Relaxed structures: W4As3Te2Br3

In W4As3Te2Br3, every Br atom was replaced by Cl or I. Each began in the structure of W4As3Te2Br3, and the atoms and the lattice relaxed within its symmetry.

W4As3Te2I3 (Pm), held on the lattice of W4As3Te2Br3, relaxed in PBE+D3(BJ) (GPAW) (doubtful):
{"group": "Pm", "cell": {"a": 5.925, "b": 3.326, "c": 13.26, "beta": 91.59}, "sites": [["As", "1a", 0.3407, 0, 0.8779], ["As", "1b", 0.4926, 0.5, 0.3938], ["As", "1b", 0.8479, 0.5, 0.8895], ["I", "1a", 0.0093, 0, 0.3783], ["I", "1a", 0.9992, 0, 0.1176], ["I", "1b", 0.4903, 0.5, 0.0788], ["Te", "1a", 0.33, 0, 0.6228], ["Te", "1b", 0.83, 0.5, 0.6148], ["W", "1a", 0.3875, 0, 0.2518], ["W", "1a", 0.9935, 0, 0.7627], ["W", "1b", 0.5229, 0.5, 0.7628], ["W", "1b", 0.7562, 0.5, 0.2492]]}
